Au3SbO4 (P-43n)

This crystal was modelled from Ag3AsO4 (P-43n) by replacing As by Sb, then replacing Ag by Au.

Method
The geometry is from r2SCAN (VASP, 520 eV cutoff) under symmetry constraints. Single-point runs followed with vdW-DF-cx (VASP). Values from PBEsol (Quantum ESPRESSO) and the machine-learned potential MACE-MPA-0 follow a separate relaxation.

Computing times, on virtual CPUs of a shared Intel Xeon server
Method | k-points | One run
r2SCAN (VASP) | 5×5×5 | not given
r2SCAN (GPAW) | 5×5×5 | 15 min on 8 CPUs
PBEsol (Quantum ESPRESSO) | 5×5×5 | not given
vdW-DF-cx (VASP) | 5×5×5 | not given
r2SCAN+rVV10 (VASP) | 5×5×5 | not given
HSE06 (VASP) | 3×3×3 | not given
MACE-MPA-0 | n/a | under 1 s on 1 CPU
One run is the wall time to compute the 16-atom cell from scratch, at fixed geometry with those k-points, plus any analysis of its bands, orbitals and charges, which differs between methods.

A machine-learned potential finds that this structure, once disturbed, distorts and gains at least 153 meV per atom. The density of states is a broadened average over interpolated bands, and can be 20% or more from the value at the Fermi level itself.

Structure
The crystal is cubic (P-43n). Its primitive cell in fractional coordinates:
a, b, c = 6.277, 6.277, 6.277 Å; α, β, γ = 90°, 90°, 90°
O 0.1781 0.1781 0.1781
O 0.6781 0.3219 0.3219
O 0.8219 0.8219 0.1781
O 0.3219 0.6781 0.3219
O 0.1781 0.8219 0.8219
O 0.6781 0.6781 0.6781
O 0.8219 0.1781 0.8219
O 0.3219 0.3219 0.6781
Sb 0 0 0
Sb 0.5 0.5 0.5
Au 0.25 0.5 0
Au 0 0.25 0.5
Au 0.75 0.5 0
Au 0 0.75 0.5
Au 0.5 0 0.25
Au 0.5 0 0.75

Properties
Property | Method and value
Formation energy (eV/atom) | r2SCAN gives −0.214, PBEsol gives −0.120, MACE-MPA-0 gives −0.290
Volume per atom (Å³) | r2SCAN gives 15.46, PBEsol gives 14.85, MACE-MPA-0 gives 16.00
Density of states within 0.4 eV of E_F (states/eV per atom) | r2SCAN gives 0.49, PBEsol gives 0.57, vdW-DF-cx gives 0.54

It has no band gap in r2SCAN, and the states at the Fermi level are mainly Au d and O p.

Stability
At 0 K, MACE-MPA-0 finds it unstable, with imaginary vibration at the zone centre (down to 152i cm⁻¹).